Crystal record: K2ThSnSeS3 (Pm)

K2ThSnSeS3 was built from K2ThSnSe4 (P2/m) by replacing 75% of the Se by S in an ordered pattern.

Method
The geometry is from r2SCAN (500 eV cutoff) under symmetry constraints. Single-point runs followed with the hybrid HSE06. Values from PBEsol follow a separate relaxation.

Computing times, on virtual CPUs of a shared AMD EPYC server
Method | k-points | One run
r2SCAN | 3×6×3 | 70 s on 1 CPU
PBEsol | 3×6×3 | 37 s on 1 CPU
r2SCAN+D3(BJ)-ATM | 3×6×3 | 41 s on 1 CPU
HSE06 | 2×3×2 | 59 s on 1 CPU
One run is the wall time to compute the 8-atom cell from scratch, at fixed geometry with those k-points, plus any analysis of its bands, orbitals and charges, which differs between methods.

Spin-orbit coupling is left out of the properties listed below, though the crystal holds Th. The formation energy's elemental references include the S8 molecule.

Structure
The crystal is monoclinic (Pm). Its primitive cell in POSCAR format:
K2ThSnSeS3
1.0
7.4246 0 -0.0179
0 4.267 0
-2.4005 0 7.3284
K S Se Sn Th
2 3 1 1 1
Direct
0.0064 0 0.0019
0.4941 0.5 0.9884
0.2195 0 0.7079
0.2509 0.5 0.3013
0.7589 0.5 0.7084
0.7631 0 0.2826
0.5024 0 0.5029
0.0048 0.5 0.5067

Th has 4 S at 2.75 to 2.82 and 2 Se at 2.97 Å; Sn has 5 S at 2.94 to 3.00 and 1 Se at 2.95 Å.

Stability
At 0 K, r2SCAN finds it unstable, with imaginary vibration at the zone centre (down to 26i cm⁻¹), though PBEsol finds no imaginary vibration at the zone centre. Its r2SCAN energy of mixing from K2ThSnSe4 and K2ThSnS4 in the P2/m structure is +9 meV/atom.

Properties
Property | r2SCAN | HSE06 | PBEsol
Band gap (eV) | 1.65 | 1.97 | 1.27
Formation energy (eV/atom) | −1.565 | n/a | −1.370
Volume per atom (Å³) | 29.00 | n/a | 28.07
Mean static permittivity | n/a | n/a | 25.7
Bulk modulus (GPa) | n/a | n/a | 38
Harmonic-mean electron mass (m_e) | 0.864 | n/a | 0.802

In r2SCAN the gap is indirect; the valence edge is mainly S p and Sn s; the conduction edge is mainly Th d.